Relaxed structures: Sr3CrN3

In Sr3CrN3 at 5 GPa, every Sr atom was replaced by Ca or Ba. Each began in the structure of Sr3CrN3, and the atoms and the lattice relaxed at 5 GPa within its symmetry.

Ca3CrN3 (P63/m), at 5 GPa, spin-polarized, relaxed in PBE (Quantum ESPRESSO):
{"group": "P6_3/m", "cell": {"a": 7.137, "c": 4.924}, "sites": [["Ca", "6h", 0.0912, 0.358, 0.75], ["Cr", "2c", "1/3", "2/3", 0.25], ["N", "6h", 0.1072, 0.4096, 0.25]]}

Ba3CrN3 (P63/m), at 5 GPa, relaxed in PBE (Quantum ESPRESSO):
{"group": "P6_3/m", "cell": {"a": 7.983, "c": 5.432}, "sites": [["Ba", "6h", 0.093, 0.359, 0.75], ["Cr", "2c", "1/3", "2/3", 0.25], ["N", "6h", 0.1268, 0.4446, 0.25]]}
